Relaxed structures: K3P

Films of K3P with (0001) faces were cut to different thicknesses. Each has the bulk's composition, and bare surfaces. The in-plane lattice was held at the bulk's, and all atoms relaxed.

The (0001) surface of K3P (P63/mmc), 5.1 Å film, relaxed in PBE (ABINIT):
4
Lattice="5.7361 0 0 -2.8681 4.9676 0 0 0 16.4814" pbc="T T F"
K 0 3.312 6.474
K 0 0 8.241
P 2.868 1.656 8.241
K 0 3.312 10.007

The (0001) surface of K3P (P63/mmc), 10.1 Å film, relaxed in PBE (ABINIT):
8
Lattice="5.7361 0 0 -2.8681 4.9676 0 0 0 21.5527" pbc="T T F"
K 0 3.312 6.504
K 0 0 8.191
P 2.868 1.656 8.215
K 0 3.312 10.007
K 2.868 1.656 11.545
P 0 3.312 13.338
K 0 0 13.362
K 2.868 1.656 15.049

The (0001) surface of K3P (P63/mmc), 15.2 Å film, relaxed in PBE (ABINIT):
12
Lattice="5.7361 0 0 -2.8681 4.9676 0 0 0 26.6239" pbc="T T F"
K 0 3.312 6.496
K 0 0 8.189
P 2.868 1.656 8.221
K 0 3.312 9.993
K 2.868 1.656 11.563
K 0 0 13.312
P 0 3.312 13.312
K 2.868 1.656 15.061
K 0 3.312 16.631
K 0 0 18.435
P 2.868 1.656 18.403
K 0 3.312 20.128

The (0001) surface of K3P (P63/mmc), 20.3 Å film, relaxed in PBE (ABINIT):
16
Lattice="5.7361 0 0 -2.8681 4.9676 0 0 0 31.6951" pbc="T T F"
K 0 3.312 6.496
K 0 0 8.187
P 2.868 1.656 8.221
K 0 3.312 9.994
K 2.868 1.656 11.56
K 0 0 13.309
P 0 3.312 13.317
K 2.868 1.656 15.048
K 0 3.312 16.648
K 0 0 18.386
P 2.868 1.656 18.378
K 0 3.312 20.136
K 2.868 1.656 21.702
K 0 0 23.508
P 0 3.312 23.474
K 2.868 1.656 25.199
